Relaxed structures: MgY3O

In MgY3O, every O atom was replaced by C, N or S. Each began in the structure of MgY3O, and the atoms and the lattice relaxed within its symmetry.

MgY3C (Pm-3m), relaxed in SCAN+rVV10 (VASP):
{"group": "Pm-3m", "cell": {"a": 4.976}, "sites": [["C", "1b", 0.5, 0.5, 0.5], ["Mg", "1a", 0, 0, 0], ["Y", "3c", 0, 0.5, 0.5]]}

MgY3N (Pm-3m), relaxed in SCAN+rVV10 (VASP):
{"group": "Pm-3m", "cell": {"a": 4.859}, "sites": [["Mg", "1a", 0, 0, 0], ["N", "1b", 0.5, 0.5, 0.5], ["Y", "3c", 0, 0.5, 0.5]]}

MgY3S (Pm-3m), unstable to distortion according to a learned potential, relaxed in PBEsol (our DFT code):
{"group": "Pm-3m", "cell": {"a": 5.175}, "sites": [["Mg", "1a", 0, 0, 0], ["S", "1b", 0.5, 0.5, 0.5], ["Y", "3c", 0, 0.5, 0.5]]}

MgY3S (Pm-3m), unstable to distortion according to a learned potential, relaxed in LDA (VASP):
{"group": "Pm-3m", "cell": {"a": 5.131}, "sites": [["Mg", "1a", 0, 0, 0], ["S", "1b", 0.5, 0.5, 0.5], ["Y", "3c", 0, 0.5, 0.5]]}

MgY3S (Pm-3m), unstable to distortion according to a learned potential, relaxed in SCAN+rVV10 (VASP):
{"group": "Pm-3m", "cell": {"a": 5.217}, "sites": [["Mg", "1a", 0, 0, 0], ["S", "1b", 0.5, 0.5, 0.5], ["Y", "3c", 0, 0.5, 0.5]]}

MgY3S (Pm-3m), unstable to distortion according to a learned potential, relaxed in HSE06 (our DFT code):
{"group": "Pm-3m", "cell": {"a": 5.223}, "sites": [["Mg", "1a", 0, 0, 0], ["S", "1b", 0.5, 0.5, 0.5], ["Y", "3c", 0, 0.5, 0.5]]}

MgY3C (Pm-3m), held on the lattice of MgY3O, relaxed in r2SCAN (our DFT code):
{"group": "Pm-3m", "cell": {"a": 4.835}, "sites": [["C", "1b", 0.5, 0.5, 0.5], ["Mg", "1a", 0, 0, 0], ["Y", "3c", 0, 0.5, 0.5]]}

MgY3C (Pm-3m), held on the lattice of MgY3O, relaxed in PBEsol (our DFT code):
{"group": "Pm-3m", "cell": {"a": 4.777}, "sites": [["C", "1b", 0.5, 0.5, 0.5], ["Mg", "1a", 0, 0, 0], ["Y", "3c", 0, 0.5, 0.5]]}

MgY3C (Pm-3m), held on the lattice of MgY3O, relaxed in LDA (VASP):
{"group": "Pm-3m", "cell": {"a": 4.724}, "sites": [["C", "1b", 0.5, 0.5, 0.5], ["Mg", "1a", 0, 0, 0], ["Y", "3c", 0, 0.5, 0.5]]}

MgY3C (Pm-3m), held on the lattice of MgY3O, relaxed in SCAN+rVV10 (VASP):
{"group": "Pm-3m", "cell": {"a": 4.812}, "sites": [["C", "1b", 0.5, 0.5, 0.5], ["Mg", "1a", 0, 0, 0], ["Y", "3c", 0, 0.5, 0.5]]}

MgY3C (Pm-3m), held on the lattice of MgY3O, relaxed in HSE06 (our DFT code):
{"group": "Pm-3m", "cell": {"a": 4.831}, "sites": [["C", "1b", 0.5, 0.5, 0.5], ["Mg", "1a", 0, 0, 0], ["Y", "3c", 0, 0.5, 0.5]]}
